Relaxed structures: Pt2Al9

Biaxial strain was applied to Pt2Al9 in the (001) plane. Positive strain is tensile. The atoms and the rest of the lattice relaxed, so that the only stress is the imposed one.

Pt2Al9 (P21/c), +0.75% biaxial strain in the (001) plane, relaxed in PBEsol (VASP):
{"group": "P2_1/c", "cell": {"a": 6.43, "b": 6.411, "c": 8.836, "beta": 96.66}, "sites": [["Al", "2d", 0.5, 0, 0.5], ["Al", "4e", 0.0955, 0.009, 0.2245], ["Al", "4e", 0.115, 0.7039, 0.0032], ["Al", "4e", 0.3025, 0.0986, 0.9609], ["Al", "4e", 0.3976, 0.7192, 0.2704], ["Pt", "4e", 0.2345, 0.1287, 0.6668]]}

Pt2Al9 (P21/c), +1.5% biaxial strain in the (001) plane, relaxed in PBEsol (VASP):
{"group": "P2_1/c", "cell": {"a": 6.478, "b": 6.459, "c": 8.769, "beta": 96.25}, "sites": [["Al", "2d", 0.5, 0, 0.5], ["Al", "4e", 0.0956, 0.0084, 0.2229], ["Al", "4e", 0.1151, 0.7018, 0.0026], ["Al", "4e", 0.3054, 0.0988, 0.9618], ["Al", "4e", 0.3987, 0.7188, 0.2703], ["Pt", "4e", 0.2335, 0.129, 0.6675]]}

Pt2Al9 (P21/c), +2.25% biaxial strain in the (001) plane, relaxed in PBEsol (VASP):
{"group": "P2_1/c", "cell": {"a": 6.526, "b": 6.507, "c": 8.7, "beta": 95.76}, "sites": [["Al", "2d", 0.5, 0, 0.5], ["Al", "4e", 0.0948, 0.0082, 0.2204], ["Al", "4e", 0.1154, 0.6996, 0.0017], ["Al", "4e", 0.309, 0.0995, 0.9626], ["Al", "4e", 0.3996, 0.7191, 0.2697], ["Pt", "4e", 0.2325, 0.1291, 0.6681]]}

Pt2Al9 (P21/c), +2.25% biaxial strain in the (001) plane, other dimensions held, relaxed in PBEsol (VASP):
{"group": "P2_1/c", "cell": {"a": 6.526, "b": 6.507, "c": 8.895, "beta": 97.0}, "sites": [["Al", "2d", 0.5, 0, 0.5], ["Al", "4e", 0.0948, 0.0073, 0.2229], ["Al", "4e", 0.1149, 0.7015, 0.003], ["Al", "4e", 0.3029, 0.1006, 0.9601], ["Al", "4e", 0.3977, 0.7166, 0.2719], ["Pt", "4e", 0.235, 0.1303, 0.6667]]}
